Computed properties of Zr2AlRu3 (P-3m1)

Zr2AlRu3 was derived from ZrRu (Pm-3m) by replacing 33.3% of the Zr by Al in an ordered pattern.

Method
VASP relaxed the cell in PBEsol, with PBE PAW potentials (Al, Zr_sv, Ru_pv), a 450 eV cutoff, Gaussian smearing of 0.1 eV. A copy was also relaxed with the machine-learned potential MACE-MPA-0.

Computing times, on virtual CPUs of a shared server
Method | k-points | One run
PBEsol (VASP) | 9×9×6 | 2 min on 1 CPU
r2SCAN (VASP) | 9×9×6 | 3.1 min on 2 CPUs
MACE-MPA-0 | n/a | under 1 s on 1 CPU
One run is the wall time to compute the 6-atom cell from scratch, at fixed geometry with those k-points, plus any analysis of its bands, orbitals and charges, which differs between methods.

The plasma energy is the unscreened one, from the bands' slopes on the Fermi surface, which was sampled on a fine grid of its own, and not on the k-mesh. It is not the plasmon's energy, which is shifted by transitions between bands. Among metals that have been measured, Drude fits to optical data mostly come within 10% of such values for simple and noble metals. They are up to about 40% lower for transition metals and their compounds, and lower still for strongly correlated ones. The mean over directions is a root mean square. The product ρλ of resistivity and mean free path follows from the Fermi surface alone, which was sampled on a fine grid of its own, and not on the k-mesh. It assumes one mean free path λ for all electrons, and gives neither ρ nor λ by itself. The smaller it is, the less resistivity a thin film's or wire's surfaces add. As a guide to real films it is rough: among metals that have been measured, fits to resistivity against thickness match it for some, and are larger for most, at times tenfold. The mean over directions is a harmonic one, and can be far from the value in any one direction: here the values in the basal plane and along c differ by a factor of up to 1.6.

Structure
Trigonal, P-3m1 (No. 164), with a = 4.487 Å, c = 5.395 Å
Al 1b (0, 0, 1/2)
Zr 2d (1/3, 2/3, 0.182)
Ru 2d (2/3, 1/3, 0.328), 1a (0, 0, 0)

Stability
At 0 K, PBEsol finds no imaginary vibration at the zone centre.

Properties
Formation energy (eV/atom): PBEsol gives −0.679, MACE-MPA-0 gives −0.687
Volume per atom (Å³): PBEsol gives 15.67, MACE-MPA-0 gives 16.22
Drude plasma energy (mean over directions), in eV: PBEsol gives 4.27
Resistivity times mean free path, ρλ (mean over directions), in 10⁻¹⁶ Ω m²: PBEsol gives 16.3

It has no band gap in PBEsol, and the states at the Fermi level are mainly Ru d.